Relaxed structures: PdCd

In PdCd, every Pd atom was replaced by Mg, Ag or Au. Each began in the structure of PdCd, and the atoms and the lattice relaxed within its symmetry.

PdCd (P4/mmm), relaxed in AM05 (VASP):
{"group": "P4/mmm", "cell": {"a": 3.002, "c": 3.673}, "sites": [["Cd", "1d", 0.5, 0.5, 0.5], ["Pd", "1a", 0, 0, 0]]}

PdCd (P4/mmm), relaxed in TM (VASP):
{"group": "P4/mmm", "cell": {"a": 3.012, "c": 3.67}, "sites": [["Cd", "1d", 0.5, 0.5, 0.5], ["Pd", "1a", 0, 0, 0]]}

PdCd (P4/mmm), relaxed in r2SCAN+D3(BJ)-ATM (our DFT code):
{"group": "P4/mmm", "cell": {"a": 3.023, "c": 3.658}, "sites": [["Cd", "1d", 0.5, 0.5, 0.5], ["Pd", "1a", 0, 0, 0]]}

PdCd (P4/mmm), relaxed in HSE06 (our DFT code):
{"group": "P4/mmm", "cell": {"a": 3.062, "c": 3.647}, "sites": [["Cd", "1d", 0.5, 0.5, 0.5], ["Pd", "1a", 0, 0, 0]]}

PdCd (P4/mmm), relaxed in HSE03+SOC (our DFT code):
{"group": "P4/mmm", "cell": {"a": 3.065, "c": 3.647}, "sites": [["Cd", "1d", 0.5, 0.5, 0.5], ["Pd", "1a", 0, 0, 0]]}

MgCd (P4/mmm), relaxed in r2SCAN (our DFT code):
{"group": "P4/mmm", "cell": {"a": 3.273, "c": 3.918}, "sites": [["Cd", "1d", 0.5, 0.5, 0.5], ["Mg", "1a", 0, 0, 0]]}

MgCd (P4/mmm), relaxed in AM05 (VASP):
{"group": "P4/mmm", "cell": {"a": 3.261, "c": 3.908}, "sites": [["Cd", "1d", 0.5, 0.5, 0.5], ["Mg", "1a", 0, 0, 0]]}

MgCd (P4/mmm), relaxed in TM (VASP):
{"group": "P4/mmm", "cell": {"a": 3.235, "c": 3.906}, "sites": [["Cd", "1d", 0.5, 0.5, 0.5], ["Mg", "1a", 0, 0, 0]]}

MgCd (P4/mmm), relaxed in HSE06 (our DFT code) (doubtful: it relaxed to a cell whose proportions differ from the given one's by over 8%):
{"group": "P4/mmm", "cell": {"a": 3.421, "c": 3.663}, "sites": [["Cd", "1d", 0.5, 0.5, 0.5], ["Mg", "1a", 0, 0, 0]]}

MgCd (P4/mmm), relaxed in HSE03+SOC (our DFT code) (doubtful: it relaxed to a cell whose proportions differ from the given one's by over 8%):
{"group": "P4/mmm", "cell": {"a": 3.423, "c": 3.665}, "sites": [["Cd", "1d", 0.5, 0.5, 0.5], ["Mg", "1a", 0, 0, 0]]}

AgCd (P4/mmm), relaxed in r2SCAN (our DFT code):
{"group": "P4/mmm", "cell": {"a": 3.068, "c": 3.975}, "sites": [["Ag", "1a", 0, 0, 0], ["Cd", "1d", 0.5, 0.5, 0.5]]}

AgCd (P4/mmm), relaxed in PBEsol (our DFT code):
{"group": "P4/mmm", "cell": {"a": 3.033, "c": 3.934}, "sites": [["Ag", "1a", 0, 0, 0], ["Cd", "1d", 0.5, 0.5, 0.5]]}

AgCd (P4/mmm), relaxed in AM05 (VASP):
{"group": "P4/mmm", "cell": {"a": 3.037, "c": 3.945}, "sites": [["Ag", "1a", 0, 0, 0], ["Cd", "1d", 0.5, 0.5, 0.5]]}

AgCd (P4/mmm), relaxed in TM (VASP):
{"group": "P4/mmm", "cell": {"a": 3.036, "c": 3.944}, "sites": [["Ag", "1a", 0, 0, 0], ["Cd", "1d", 0.5, 0.5, 0.5]]}

AgCd (P4/mmm), relaxed in r2SCAN+D3(BJ)-ATM (our DFT code):
{"group": "P4/mmm", "cell": {"a": 3.052, "c": 3.96}, "sites": [["Ag", "1a", 0, 0, 0], ["Cd", "1d", 0.5, 0.5, 0.5]]}

AgCd (P4/mmm), relaxed in HSE06 (our DFT code):
{"group": "P4/mmm", "cell": {"a": 3.151, "c": 3.861}, "sites": [["Ag", "1a", 0, 0, 0], ["Cd", "1d", 0.5, 0.5, 0.5]]}

AgCd (P4/mmm), relaxed in HSE03+SOC (our DFT code):
{"group": "P4/mmm", "cell": {"a": 3.152, "c": 3.865}, "sites": [["Ag", "1a", 0, 0, 0], ["Cd", "1d", 0.5, 0.5, 0.5]]}

AuCd (P4/mmm), unstable to distortion according to a learned potential, relaxed in r2SCAN (our DFT code):
{"group": "P4/mmm", "cell": {"a": 3.409, "c": 3.243}, "sites": [["Au", "1a", 0, 0, 0], ["Cd", "1d", 0.5, 0.5, 0.5]]}

AuCd (P4/mmm), unstable to distortion according to a learned potential, relaxed in PBEsol (our DFT code):
{"group": "P4/mmm", "cell": {"a": 3.374, "c": 3.209}, "sites": [["Au", "1a", 0, 0, 0], ["Cd", "1d", 0.5, 0.5, 0.5]]}

AuCd (P4/mmm), unstable to distortion according to a learned potential, relaxed in AM05 (VASP):
{"group": "P4/mmm", "cell": {"a": 3.377, "c": 3.212}, "sites": [["Au", "1a", 0, 0, 0], ["Cd", "1d", 0.5, 0.5, 0.5]]}

AuCd (P4/mmm), unstable to distortion according to a learned potential, relaxed in TM (VASP):
{"group": "P4/mmm", "cell": {"a": 3.376, "c": 3.219}, "sites": [["Au", "1a", 0, 0, 0], ["Cd", "1d", 0.5, 0.5, 0.5]]}

MgCd (P4/mmm), held on the lattice of PdCd, relaxed in r2SCAN (our DFT code):
{"group": "P4/mmm", "cell": {"a": 3.037, "c": 3.663}, "sites": [["Cd", "1d", 0.5, 0.5, 0.5], ["Mg", "1a", 0, 0, 0]]}

MgCd (P4/mmm), held on the lattice of PdCd, relaxed in PBEsol (our DFT code):
{"group": "P4/mmm", "cell": {"a": 3.0, "c": 3.659}, "sites": [["Cd", "1d", 0.5, 0.5, 0.5], ["Mg", "1a", 0, 0, 0]]}

MgCd (P4/mmm), held on the lattice of PdCd, relaxed in AM05 (VASP):
{"group": "P4/mmm", "cell": {"a": 3.002, "c": 3.673}, "sites": [["Cd", "1d", 0.5, 0.5, 0.5], ["Mg", "1a", 0, 0, 0]]}

MgCd (P4/mmm), held on the lattice of PdCd, relaxed in TM (VASP):
{"group": "P4/mmm", "cell": {"a": 3.012, "c": 3.67}, "sites": [["Cd", "1d", 0.5, 0.5, 0.5], ["Mg", "1a", 0, 0, 0]]}

MgCd (P4/mmm), held on the lattice of PdCd, relaxed in HSE06 (our DFT code):
{"group": "P4/mmm", "cell": {"a": 3.062, "c": 3.646}, "sites": [["Cd", "1d", 0.5, 0.5, 0.5], ["Mg", "1a", 0, 0, 0]]}

MgCd (P4/mmm), held on the lattice of PdCd, relaxed in HSE03+SOC (our DFT code):
{"group": "P4/mmm", "cell": {"a": 3.065, "c": 3.647}, "sites": [["Cd", "1d", 0.5, 0.5, 0.5], ["Mg", "1a", 0, 0, 0]]}
